Relaxed structures: PbO2

The amount of Nb in PbO2 was varied, by putting it in place of one Pb atom in cells of 24 and 12 atoms. In each cell the atoms and the lattice relaxed.

PbO2 (Pbcn), relaxed in r2SCAN+SOC:
{"group": "Pbcn", "cell": {"a": 5.04, "b": 5.947, "c": 5.472}, "sites": [["O", "8d", 0.2324, 0.0957, 0.0722], ["Pb", "4c", 0, 0.1795, 0.75]]}

Nb substituting for Pb in PbO2 (Pbcn), 12.5% Nb, relaxed in r2SCAN:
24
Lattice="-5.0602 0 -5.4439 5.0341 0 -5.4198 5.0472 -5.9743 0.012" pbc="T T T"
Pb 2.501 -4.077 -9.5
Pb -0.018 -1.074 -9.459
O 3.67 -2.393 -8.554
O 3.948 -5.339 -8.39
O 1.335 -3.546 -7.76
O 1.071 -0.544 -7.684
Nb 5.031 -4.857 -6.778
Pb 2.509 -1.868 -6.818
O 3.774 -3.712 -5.948
O -1.104 -0.544 -5.895
O -1.368 -3.546 -5.82
O 3.844 -0.564 -5.761
O 6.113 -5.339 -5.166
O 1.177 -5.412 -5.03
O 1.398 -2.438 -5.032
O 6.391 -2.393 -5.001
Pb 2.514 -4.074 -4.068
Pb -0.014 -1.074 -4.12
O 3.851 -5.412 -3.106
O 3.63 -2.438 -3.103
O 1.183 -0.564 -2.374
O 1.254 -3.712 -2.188
Pb 5.044 -4.905 -1.346
Pb 2.518 -1.868 -1.318

Nb substituting for Pb in PbO2 (Pbcn), 12.5% Nb, relaxed in PBEsol:
24
Lattice="-5.0704 0 -5.4389 5.0419 0 -5.4128 5.0561 -5.9591 0.013" pbc="T T T"
Pb 2.503 -4.086 -9.489
Pb -0.013 -1.082 -9.446
O 3.688 -2.411 -8.53
O 3.964 -5.334 -8.369
O 1.319 -3.511 -7.767
O 1.073 -0.523 -7.674
Nb 5.038 -4.835 -6.769
Pb 2.516 -1.852 -6.808
O 3.773 -3.694 -5.94
O -1.108 -0.523 -5.891
O -1.355 -3.511 -5.797
O 3.834 -0.533 -5.731
O 6.112 -5.334 -5.17
O 1.198 -5.427 -5.043
O 1.387 -2.45 -5.037
O 6.389 -2.411 -5.009
Pb 2.517 -4.071 -4.063
Pb -0.022 -1.082 -4.119
O 3.837 -5.427 -3.083
O 3.648 -2.45 -3.089
O 1.201 -0.533 -2.395
O 1.262 -3.694 -2.186
Pb 5.053 -4.882 -1.343
Pb 2.519 -1.852 -1.318

Nb substituting for Pb in PbO2 (Pbcn), 12.5% Nb, relaxed in r2SCAN+SOC:
24
Lattice="-5.0548 0 -5.4337 5.0309 0 -5.4119 5.0428 -5.9741 0.0109" pbc="T T T"
Pb 2.501 -4.081 -9.484
Pb -0.017 -1.079 -9.446
O 3.669 -2.394 -8.538
O 3.944 -5.34 -8.377
O 1.336 -3.545 -7.749
O 1.071 -0.544 -7.674
Nb 5.028 -4.853 -6.768
Pb 2.506 -1.863 -6.808
O 3.772 -3.712 -5.936
O -1.101 -0.544 -5.883
O -1.365 -3.545 -5.808
O 3.842 -0.562 -5.753
O 6.111 -5.34 -5.158
O 1.177 -5.412 -5.022
O 1.398 -2.439 -5.026
O 6.387 -2.394 -4.998
Pb 2.512 -4.075 -4.062
Pb -0.013 -1.079 -4.111
O 3.848 -5.412 -3.101
O 3.627 -2.439 -3.097
O 1.183 -0.562 -2.37
O 1.253 -3.712 -2.187
Pb 5.04 -4.9 -1.345
Pb 2.519 -1.863 -1.315

Nb substituting for Pb in PbO2 (Pbcn), 25% Nb, relaxed in r2SCAN:
12
Lattice="-5.0906 0 -0.0907 -0.099 0 -5.3921 0 -5.9324 0" pbc="T T T"
O -4.148 -5.362 -5.274
O -3.759 -2.393 -5.04
Pb -2.62 -4.143 -4.089
Pb -0.074 -1.084 -4.044
O -1.48 -2.393 -3.139
O -1.091 -5.362 -2.905
O -3.971 -0.519 -2.407
O -3.87 -3.613 -2.209
Pb -2.57 -1.787 -1.393
Nb -0.025 -4.806 -1.348
O -1.27 -3.613 -0.578
O -1.169 -0.519 -0.379

Nb substituting for Pb in PbO2 (Pbcn), 25% Nb, relaxed in PBEsol:
12
Lattice="-5.0855 0 -0.0907 -0.099 0 -5.3877 0 -5.9274 0" pbc="T T T"
O -4.139 -5.361 -5.277
O -3.762 -2.408 -5.038
Pb -2.617 -4.143 -4.086
Pb -0.074 -1.086 -4.041
O -1.472 -2.408 -3.134
O -1.095 -5.361 -2.896
O -3.971 -0.499 -2.404
O -3.868 -3.606 -2.213
Pb -2.568 -1.783 -1.392
Nb -0.025 -4.802 -1.347
O -1.267 -3.606 -0.572
O -1.164 -0.499 -0.381

Nb substituting for Pb in PbO2 (Pbcn), 25% Nb, relaxed in r2SCAN+SOC:
12
Lattice="-5.085 0 -0.0895 -0.0978 0 -5.3855 0 -5.9322 0" pbc="T T T"
O -4.141 -5.362 -5.266
O -3.753 -2.393 -5.035
Pb -2.616 -4.141 -4.084
Pb -0.073 -1.087 -4.039
O -1.479 -2.393 -3.133
O -1.091 -5.362 -2.902
O -3.968 -0.521 -2.402
O -3.865 -3.613 -2.209
Pb -2.567 -1.782 -1.391
Nb -0.024 -4.805 -1.346
O -1.269 -3.613 -0.573
O -1.166 -0.521 -0.38
